Relaxed structures: AlB3N2As2

In AlB3N2As2 at 4 GPa, every Al atom was replaced by Ga or In. Each began in the structure of AlB3N2As2, and the atoms and the lattice relaxed at 4 GPa within its symmetry.

GaB3N2As2 (Pmm2), at 4 GPa, relaxed in rev-vdW-DF2 (VASP):
{"group": "Pmm2", "cell": {"a": 3.166, "b": 5.909, "c": 5.486}, "sites": [["As", "1a", 0, 0, 0.722], ["As", "1b", 0, 0.5, 0.2426], ["B", "1b", 0, 0.5, 0.6357], ["B", "1c", 0.5, 0, 0.5345], ["B", "1d", 0.5, 0.5, 0.0246], ["Ga", "1a", 0, 0, 0.1276], ["N", "1c", 0.5, 0, 0.2859], ["N", "1d", 0.5, 0.5, 0.7606]]}

InB3N2As2 (Pmm2), at 4 GPa, relaxed in rev-vdW-DF2 (VASP):
{"group": "Pmm2", "cell": {"a": 3.278, "b": 5.742, "c": 5.791}, "sites": [["As", "1a", 0, 0, 0.7016], ["As", "1b", 0, 0.5, 0.2375], ["B", "1b", 0, 0.5, 0.651], ["B", "1c", 0.5, 0, 0.5327], ["B", "1d", 0.5, 0.5, 0.0241], ["In", "1a", 0, 0, 0.1103], ["N", "1c", 0.5, 0, 0.3025], ["N", "1d", 0.5, 0.5, 0.7736]]}
